Relaxed structures: GaAl2Bi3

Films of GaAl2Bi3 with (010) faces were cut to different thicknesses. Each has the bulk's composition, and bare surfaces. Indices refer to the conventional cell of the ordered crystal (Imm2). On the cubic axes of the simpler crystal in which Al and Ga aren't told apart, (010) is of the type {110}. The in-plane lattice was held at the bulk's, and all atoms relaxed.

The (010) surface of GaAl2Bi3 (Imm2), 6.7 Å film, relaxed in r2SCAN (VASP):
6
Lattice="4.5199 0 0 0 6.3308 0 0 0 17.4851" pbc="T T F"
Bi 0 1.525 6.214
Al 2.26 2.908 6.979
Ga 0 0.371 8.743
Bi 2.26 5.007 8.743
Al 2.26 2.908 10.506
Bi 0 1.525 11.271

The (010) surface of GaAl2Bi3 (Imm2), 6.7 Å film, relaxed in PBEsol (GPAW):
6
Lattice="4.511 0 0 0 6.3024 0 0 0 17.4851" pbc="T T F"
Bi 0 1.506 6.219
Al 2.255 2.879 7.021
Ga 0 0.4 8.743
Bi 2.255 5.01 8.743
Al 2.255 2.879 10.464
Bi 0 1.506 11.266

The (010) surface of GaAl2Bi3 (Imm2), 13.5 Å film, relaxed in r2SCAN (VASP):
12
Lattice="4.5199 0 0 0 6.3308 0 0 0 24.2154" pbc="T T F"
Bi 0 1.474 6.184
Al 2.26 2.788 7.033
Ga 0 0.153 8.615
Bi 2.26 4.887 8.775
Bi 0 1.676 10.929
Al 2.26 3.266 11.025
Al 0 0.101 13.191
Bi 2.26 4.842 13.286
Bi 0 1.722 15.441
Ga 2.26 3.319 15.601
Al 0 5.953 17.183
Bi 2.26 4.639 18.031

The (010) surface of GaAl2Bi3 (Imm2), 13.5 Å film, relaxed in PBEsol (GPAW):
12
Lattice="4.511 0 0 0 6.3024 0 0 0 24.2154" pbc="T T F"
Bi 0 1.468 6.195
Al 2.255 2.756 7.089
Ga 0 0.156 8.61
Bi 2.255 4.879 8.801
Bi 0 1.668 10.914
Al 2.255 3.253 11.039
Al 0 0.102 13.177
Bi 2.255 4.819 13.301
Bi 0 1.728 15.414
Ga 2.255 3.307 15.606
Al 0 5.907 17.126
Bi 2.255 4.619 18.021

The (010) surface of GaAl2Bi3 (Imm2), 20.2 Å film, relaxed in r2SCAN (VASP):
18
Lattice="4.5199 0 0 0 6.3308 0 0 0 30.9457" pbc="T T F"
Bi 0 1.44 6.182
Al 2.26 2.759 7.014
Ga 0 0.127 8.618
Bi 2.26 4.861 8.747
Bi 0 1.642 10.939
Al 2.26 3.231 10.987
Al 0 0.062 13.206
Bi 2.26 4.815 13.238
Bi 0 1.644 15.473
Ga 2.26 3.217 15.473
Al 0 0.062 17.739
Bi 2.26 4.815 17.708
Bi 0 1.642 20.006
Al 2.26 3.231 19.959
Bi 2.26 4.861 22.199
Ga 0 0.127 22.328
Al 2.26 2.759 23.932
Bi 0 1.44 24.764

The (010) surface of GaAl2Bi3 (Imm2), 20.2 Å film, relaxed in PBEsol (GPAW):
18
Lattice="4.511 0 0 0 6.3024 0 0 0 30.9457" pbc="T T F"
Bi 0 1.429 6.209
Al 2.255 2.728 7.078
Ga 0 0.134 8.634
Bi 2.255 4.855 8.775
Bi 0 1.634 10.945
Al 2.255 3.219 10.998
Al 0 0.062 13.21
Bi 2.255 4.791 13.251
Bi 0 1.639 15.473
Ga 2.255 3.197 15.473
Al 0 0.062 17.736
Bi 2.255 4.791 17.695
Al 2.255 3.219 19.947
Bi 0 1.634 20.001
Bi 2.255 4.855 22.17
Ga 0 0.134 22.312
Al 2.255 2.728 23.868
Bi 0 1.429 24.737
